Relaxed structures: Bi2RuFeO6

Biaxial strain was applied to Bi2RuFeO6 in the (0001) plane. Positive strain is tensile. The atoms and the rest of the lattice relaxed, so that the only stress is the imposed one.

Bi2RuFeO6 (R3), -2% biaxial strain in the (0001) plane, spin-polarized, relaxed in PBEsol (VASP):
{"group": "R3", "cell": {"a": 5.506, "c": 13.815}, "sites": [["Bi", "3a", 0, 0, 0.0045], ["Bi", "3a", 0, 0, 0.5087], ["Fe", "3a", 0, 0, 0.7775], ["O", "9b", 0.0164, 0.4312, 0.0438], ["O", "9b", 0.0198, 0.5914, 0.5463], ["Ru", "3a", 0, 0, 0.2853]]}

Bi2RuFeO6 (R3), -1% biaxial strain in the (0001) plane, spin-polarized, relaxed in PBEsol (VASP):
{"group": "R3", "cell": {"a": 5.562, "c": 13.544}, "sites": [["Bi", "3a", 0, 0, 0.0069], ["Bi", "3a", 0, 0, 0.5104], ["Fe", "3a", 0, 0, 0.7766], ["O", "9b", 0.0166, 0.4298, 0.0431], ["O", "9b", 0.0213, 0.594, 0.5464], ["Ru", "3a", 0, 0, 0.284]]}

Bi2RuFeO6 (R3), +1% biaxial strain in the (0001) plane, spin-polarized, relaxed in PBEsol (VASP):
{"group": "R3", "cell": {"a": 5.674, "c": 13.06}, "sites": [["Bi", "3a", 0, 0, 0.0113], ["Bi", "3a", 0, 0, 0.5137], ["Fe", "3a", 0, 0, 0.7753], ["O", "9b", 0.0167, 0.4264, 0.0418], ["O", "9b", 0.0223, 0.5978, 0.5462], ["Ru", "3a", 0, 0, 0.2819]]}

Bi2RuFeO6 (R3), +2% biaxial strain in the (0001) plane, spin-polarized, relaxed in PBEsol (VASP):
{"group": "R3", "cell": {"a": 5.73, "c": 12.849}, "sites": [["Bi", "3a", 0, 0, 0.0133], ["Bi", "3a", 0, 0, 0.5152], ["Fe", "3a", 0, 0, 0.7748], ["O", "9b", 0.0169, 0.4245, 0.0413], ["O", "9b", 0.0217, 0.5991, 0.546], ["Ru", "3a", 0, 0, 0.2811]]}

Bi2RuFeO6 (R3), +2% biaxial strain in the (0001) plane, other dimensions held, spin-polarized, relaxed in PBEsol (VASP):
{"group": "R3", "cell": {"a": 5.73, "c": 13.29}, "sites": [["Bi", "3a", 0, 0, 0.006], ["Bi", "3a", 0, 0, 0.51], ["Fe", "3a", 0, 0, 0.7739], ["O", "9b", 0.0181, 0.4285, 0.0432], ["O", "9b", 0.0199, 0.5957, 0.5476], ["Ru", "3a", 0, 0, 0.2839]]}
